Crystal record: CsRb3Mg2Sn2 (Pm)

CsRb3Mg2Sn2 was built from CsRb3Zn2Sn2 (Pm) by replacing Zn by Mg.

Structure relaxed by PBEsol in the program VASP. Also run on that structure: the hybrid HSE06 (VASP). Relaxed separately: the machine-learned potential PET-OMAD-S and r2SCAN (VASP).

Computing times, on virtual CPUs of a shared Intel Xeon server
Method | k-points | One run
PBEsol (VASP) | 6×6×6 | 2 min on 6 CPUs
r2SCAN (VASP) | 6×6×6 | 3.8 min on 16 CPUs
HSE12s (VASP) | 3×3×3 | 3.4 min on 16 CPUs
HSE06 (VASP) | 3×3×3 | 3.6 min on 16 CPUs
PET-OMAD-S | n/a | under 1 s on 1 CPU
One run is the wall time to compute the 8-atom cell from scratch, at fixed geometry with those k-points, plus any analysis of its bands, orbitals and charges, which differs between methods.

Band gap (eV): PBEsol gives 0.19, HSE06 gives 0.60, r2SCAN gives 0.45
Formation energy (eV/atom): PBEsol gives −0.164, PET-OMAD-S gives −0.164, r2SCAN gives −0.238
Volume per atom (Å³): PBEsol gives 42.68, PET-OMAD-S gives 42.49, r2SCAN gives 44.49
Bulk modulus (GPa): PET-OMAD-S gives 12

At 0 K, PET-OMAD-S finds no imaginary vibration in a supercell of 64 atoms.

The crystal is monoclinic (Pm). Its primitive cell in extended XYZ format, in Å:
8
Lattice="7.1902 0 0.247 0 6.6586 0 -2.1 0 7.0588" pbc="T T T"
Mg 1.762 1.664 5.949
Mg 1.762 4.995 5.949
Rb 4.16 0 2.675
Rb 5.512 3.329 4.723
Rb 1.509 3.329 2.184
Sn 0.559 0 4.061
Sn 5.118 3.329 0.745
Cs 0.145 0 0.138